Relaxed structures: GeO2

The amount of Ga in GeO2 was varied, by putting it in place of one Ge atom in cells of 24 and 12 atoms. In each cell the atoms and the lattice relaxed.

Ga substituting for Ge in GeO2 (P41212), 12.5% Ga, spin-polarized, relaxed in PBEsol (Quantum ESPRESSO):
{"group": "C2", "cell": {"a": 15.943, "b": 7.066, "c": 7.099, "beta": 116.43}, "sites": [["Ga", "2a", 0, 0.5744, 0], ["Ge", "2b", 0, 0.0754, 0.5], ["Ge", "4c", 0.1254, 0.2464, 0.9467], ["Ge", "4c", 0.1258, 0.7543, 0.4558], ["Ge", "4c", 0.25, 0.4233, 0.7476], ["O", "4c", 0.0195, 0.2204, 0.7171], ["O", "4c", 0.0218, 0.7274, 0.2261], ["O", "4c", 0.106, 0.9515, 0.5825], ["O", "4c", 0.1097, 0.4432, 0.0766], ["O", "4c", 0.1449, 0.0471, 0.1105], ["O", "4c", 0.1473, 0.5579, 0.6239], ["O", "4c", 0.2284, 0.2692, 0.9156], ["O", "4c", 0.2308, 0.7844, 0.4346]]}

Ga substituting for Ge in GeO2 (P41212), 25% Ga, spin-polarized, relaxed in PBEsol (Quantum ESPRESSO) (doubtful):
12
Lattice="5.0186 -0.0443 -0.0001 -0.0443 5.0186 0.0001 0.0003 -0.0003 7.1527" pbc="T T T"
Ge 1.646 1.646 0
O 1.392 3.36 0.282
O 1.128 0.845 1.477
Ge 0.832 4.138 1.762
O 4.135 3.816 1.982
O 1.56 3.643 3.271
Ga 3.349 3.349 3.576
O 3.644 1.56 3.882
O 3.817 4.135 5.17
Ge 4.139 0.832 5.391
O 0.846 1.128 5.675
O 3.361 1.392 6.871
